Relaxed structures: InSb2Se

In InSb2Se, every Se atom was replaced by S or Te. Each began in the structure of InSb2Se, and the atoms and the lattice relaxed within its symmetry.

InSb2Se (P-1), relaxed in PBEsol (our DFT code) (doubtful):
{"group": "P-1", "cell": {"a": 4.124, "b": 7.146, "c": 8.842, "alpha": 80.99, "beta": 76.79, "gamma": 85.44}, "sites": [["In", "2i", 0.1673, 0.1218, 0.1288], ["Sb", "2i", 0.007, 0.346, 0.3808], ["Sb", "2i", 0.435, 0.1622, 0.5764], ["Se", "2i", 0.2565, 0.7647, 0.0601]]}

InSb2S (P-1), held on the lattice of InSb2Se, relaxed in PBEsol (our DFT code) (doubtful):
{"group": "P-1", "cell": {"a": 4.124, "b": 7.141, "c": 8.843, "alpha": 81.01, "beta": 76.78, "gamma": 85.67}, "sites": [["In", "2i", 0.1732, 0.1247, 0.1199], ["S", "2i", 0.2537, 0.7859, 0.0538], ["Sb", "2i", 0.0143, 0.349, 0.3701], ["Sb", "2i", 0.4395, 0.1687, 0.5681]]}

InSb2S (P-1), held on the lattice of InSb2Se, relaxed in r2SCAN (VASP):
{"group": "P-1", "cell": {"a": 4.14, "b": 7.443, "c": 9.283, "alpha": 84.79, "beta": 77.23, "gamma": 87.43}, "sites": [["In", "2i", 0.1834, 0.1266, 0.1129], ["S", "2i", 0.2421, 0.7976, 0.0498], ["Sb", "2i", 0.0418, 0.334, 0.3618], ["Sb", "2i", 0.461, 0.1764, 0.5496]]}
